Relaxed structures: WMo2S5Te

In WMo2S5Te, one Te atom in 7 was replaced by As, Se or Sb. All runs used one cell of 63 atoms, in which the atoms and the lattice relaxed.

As substituting for Te in WMo2S5Te (P3m1), 1 in 7, spin-polarized, relaxed in r2SCAN+rVV10:
{"group": "P3", "cell": {"a": 8.539, "c": 18.93}, "sites": [["As", "1a", 0, 0, 0.591], ["Mo", "1b", "1/3", "2/3", 0.683], ["Mo", "1c", "2/3", "1/3", 0.3251], ["Mo", "3d", 0.0469, 0.2343, 0.6845], ["Mo", "3d", 0.0952, 0.4759, 0.3252], ["Mo", "3d", 0.238, 0.1904, 0.3251], ["Mo", "3d", 0.4778, 0.3826, 0.6834], ["S", "1a", 0, 0, 0.7646], ["S", "1b", "1/3", "2/3", 0.2439], ["S", "1b", "1/3", "2/3", 0.4064], ["S", "1c", "2/3", "1/3", 0.081], ["S", "1c", "2/3", "1/3", 0.9181], ["S", "3d", 0.0475, 0.2375, 0.4065], ["S", "3d", 0.0476, 0.238, 0.2438], ["S", "3d", 0.0952, 0.4762, 0.9181], ["S", "3d", 0.0953, 0.4762, 0.081], ["S", "3d", 0.1422, 0.7127, 0.7616], ["S", "3d", 0.2381, 0.1905, 0.081], ["S", "3d", 0.2382, 0.1905, 0.9181], ["S", "3d", 0.4287, 0.1445, 0.7618], ["S", "3d", 0.4763, 0.3811, 0.2438], ["S", "3d", 0.4763, 0.3811, 0.4063], ["Te", "3d", 0.142, 0.718, 0.5806], ["Te", "3d", 0.4235, 0.1415, 0.5806], ["W", "1a", 0, 0, 0.9995], ["W", "3d", 0.1429, 0.7143, 0.9995], ["W", "3d", 0.4286, 0.1429, 0.9995]]}

As substituting for Te in WMo2S5Te (P3m1), 1 in 7, spin-polarized, relaxed in rVV10:
{"group": "P3", "cell": {"a": 8.662, "c": 18.91}, "sites": [["As", "1a", 0, 0, 0.5886], ["Mo", "1b", "1/3", "2/3", 0.6828], ["Mo", "1c", "2/3", "1/3", 0.3247], ["Mo", "3d", 0.0467, 0.2341, 0.6843], ["Mo", "3d", 0.0952, 0.4758, 0.3249], ["Mo", "3d", 0.238, 0.1904, 0.3248], ["Mo", "3d", 0.4779, 0.3827, 0.6832], ["S", "1a", 0, 0, 0.7654], ["S", "1b", "1/3", "2/3", 0.2425], ["S", "1b", "1/3", "2/3", 0.4072], ["S", "1c", "2/3", "1/3", 0.083], ["S", "1c", "2/3", "1/3", 0.9177], ["S", "3d", 0.0475, 0.2374, 0.4073], ["S", "3d", 0.0476, 0.238, 0.2424], ["S", "3d", 0.0952, 0.4761, 0.9177], ["S", "3d", 0.0953, 0.4762, 0.083], ["S", "3d", 0.1422, 0.7128, 0.7624], ["S", "3d", 0.2381, 0.1905, 0.083], ["S", "3d", 0.2382, 0.1906, 0.9178], ["S", "3d", 0.4286, 0.1445, 0.7627], ["S", "3d", 0.4762, 0.3812, 0.2424], ["S", "3d", 0.4764, 0.3811, 0.4071], ["Te", "3d", 0.142, 0.718, 0.5785], ["Te", "3d", 0.4236, 0.1416, 0.5785], ["W", "1a", 0, 0, 0.0004], ["W", "3d", 0.1429, 0.7142, 0.0003], ["W", "3d", 0.4286, 0.1429, 0.0003]]}

Se substituting for Te in WMo2S5Te (P3m1), 1 in 7, relaxed in r2SCAN+rVV10:
{"group": "P3", "cell": {"a": 8.527, "c": 19.086}, "sites": [["Mo", "1b", "1/3", "2/3", 0.6802], ["Mo", "1c", "2/3", "1/3", 0.3248], ["Mo", "3d", 0.0472, 0.2357, 0.6816], ["Mo", "3d", 0.0952, 0.4759, 0.325], ["Mo", "3d", 0.2381, 0.1905, 0.3248], ["Mo", "3d", 0.4767, 0.3814, 0.6808], ["S", "1a", 0, 0, 0.7624], ["S", "1b", "1/3", "2/3", 0.2443], ["S", "1b", "1/3", "2/3", 0.4056], ["S", "1c", "2/3", "1/3", 0.0827], ["S", "1c", "2/3", "1/3", 0.9208], ["S", "3d", 0.0474, 0.2373, 0.4056], ["S", "3d", 0.0476, 0.2382, 0.2441], ["S", "3d", 0.0952, 0.4762, 0.9208], ["S", "3d", 0.0953, 0.4762, 0.0827], ["S", "3d", 0.1431, 0.7137, 0.7598], ["S", "3d", 0.2381, 0.1905, 0.0827], ["S", "3d", 0.2382, 0.1905, 0.9208], ["S", "3d", 0.4287, 0.1432, 0.76], ["S", "3d", 0.4762, 0.3809, 0.4055], ["S", "3d", 0.4764, 0.3813, 0.2441], ["Se", "1a", 0, 0, 0.5923], ["Te", "3d", 0.142, 0.7165, 0.5789], ["Te", "3d", 0.4259, 0.1418, 0.579], ["W", "1a", 0, 0, 0.0018], ["W", "3d", 0.1429, 0.7143, 0.0018], ["W", "3d", 0.4286, 0.1429, 0.0018]]}

Se substituting for Te in WMo2S5Te (P3m1), 1 in 7, relaxed in rVV10:
{"group": "P3", "cell": {"a": 8.653, "c": 19.018}, "sites": [["Mo", "1b", "1/3", "2/3", 0.6807], ["Mo", "1c", "2/3", "1/3", 0.3245], ["Mo", "3d", 0.0472, 0.2357, 0.6822], ["Mo", "3d", 0.0952, 0.4758, 0.3248], ["Mo", "3d", 0.2381, 0.1905, 0.3245], ["Mo", "3d", 0.4767, 0.3815, 0.6814], ["S", "1a", 0, 0, 0.7641], ["S", "1b", "1/3", "2/3", 0.2428], ["S", "1b", "1/3", "2/3", 0.4066], ["S", "1c", "2/3", "1/3", 0.0841], ["S", "1c", "2/3", "1/3", 0.9195], ["S", "3d", 0.0474, 0.2371, 0.4066], ["S", "3d", 0.0476, 0.2382, 0.2425], ["S", "3d", 0.0952, 0.4762, 0.9195], ["S", "3d", 0.0953, 0.4762, 0.0841], ["S", "3d", 0.1431, 0.7137, 0.7615], ["S", "3d", 0.2381, 0.1905, 0.0841], ["S", "3d", 0.2382, 0.1906, 0.9195], ["S", "3d", 0.4287, 0.1433, 0.7617], ["S", "3d", 0.4763, 0.3809, 0.4064], ["S", "3d", 0.4764, 0.3814, 0.2426], ["Se", "1a", 0, 0, 0.5909], ["Te", "3d", 0.1421, 0.7167, 0.5773], ["Te", "3d", 0.4258, 0.1418, 0.5774], ["W", "1a", 0, 0, 0.0018], ["W", "3d", 0.1429, 0.7143, 0.0019], ["W", "3d", 0.4286, 0.1429, 0.0019]]}

Sb substituting for Te in WMo2S5Te (P3m1), 1 in 7, spin-polarized, relaxed in r2SCAN+rVV10:
{"group": "P3", "cell": {"a": 8.533, "c": 19.067}, "sites": [["Mo", "1b", "1/3", "2/3", 0.6835], ["Mo", "1c", "2/3", "1/3", 0.3244], ["Mo", "3d", 0.0465, 0.2344, 0.6842], ["Mo", "3d", 0.0953, 0.4763, 0.3242], ["Mo", "3d", 0.238, 0.1904, 0.3245], ["Mo", "3d", 0.4761, 0.3815, 0.6834], ["S", "1a", 0, 0, 0.7639], ["S", "1b", "1/3", "2/3", 0.2434], ["S", "1b", "1/3", "2/3", 0.405], ["S", "1c", "2/3", "1/3", 0.0818], ["S", "1c", "2/3", "1/3", 0.9199], ["S", "3d", 0.0476, 0.238, 0.2436], ["S", "3d", 0.0477, 0.2386, 0.4051], ["S", "3d", 0.0952, 0.4762, 0.9199], ["S", "3d", 0.0952, 0.4762, 0.0818], ["S", "3d", 0.1426, 0.7141, 0.7621], ["S", "3d", 0.2381, 0.1905, 0.0818], ["S", "3d", 0.2382, 0.1905, 0.9199], ["S", "3d", 0.4282, 0.1432, 0.7621], ["S", "3d", 0.476, 0.3806, 0.2436], ["S", "3d", 0.4762, 0.3811, 0.4051], ["Sb", "1a", 0, 0, 0.5747], ["Te", "3d", 0.1429, 0.7168, 0.5812], ["Te", "3d", 0.4261, 0.1424, 0.5812], ["W", "1a", 0, 0, 0.0009], ["W", "3d", 0.1429, 0.7143, 0.0009], ["W", "3d", 0.4286, 0.1429, 0.0009]]}

Sb substituting for Te in WMo2S5Te (P3m1), 1 in 7, spin-polarized, relaxed in rVV10:
{"group": "P3", "cell": {"a": 8.658, "c": 19.018}, "sites": [["Mo", "1b", "1/3", "2/3", 0.6836], ["Mo", "1c", "2/3", "1/3", 0.3241], ["Mo", "3d", 0.0464, 0.2345, 0.6842], ["Mo", "3d", 0.0953, 0.4764, 0.3238], ["Mo", "3d", 0.238, 0.1904, 0.3242], ["Mo", "3d", 0.4763, 0.3816, 0.6835], ["S", "1a", 0, 0, 0.7649], ["S", "1b", "1/3", "2/3", 0.2418], ["S", "1b", "1/3", "2/3", 0.4058], ["S", "1c", "2/3", "1/3", 0.0837], ["S", "1c", "2/3", "1/3", 0.9193], ["S", "3d", 0.0476, 0.2379, 0.2421], ["S", "3d", 0.0477, 0.2387, 0.4059], ["S", "3d", 0.0952, 0.4762, 0.9193], ["S", "3d", 0.0952, 0.4762, 0.0837], ["S", "3d", 0.1425, 0.7141, 0.7633], ["S", "3d", 0.2381, 0.1905, 0.0837], ["S", "3d", 0.2382, 0.1905, 0.9193], ["S", "3d", 0.428, 0.1433, 0.7633], ["S", "3d", 0.476, 0.3806, 0.2421], ["S", "3d", 0.4762, 0.3812, 0.406], ["Sb", "1a", 0, 0, 0.5725], ["Te", "3d", 0.1428, 0.7166, 0.5792], ["Te", "3d", 0.4263, 0.1425, 0.5792], ["W", "1a", 0, 0, 0.0015], ["W", "3d", 0.1429, 0.7143, 0.0015], ["W", "3d", 0.4286, 0.1429, 0.0015]]}
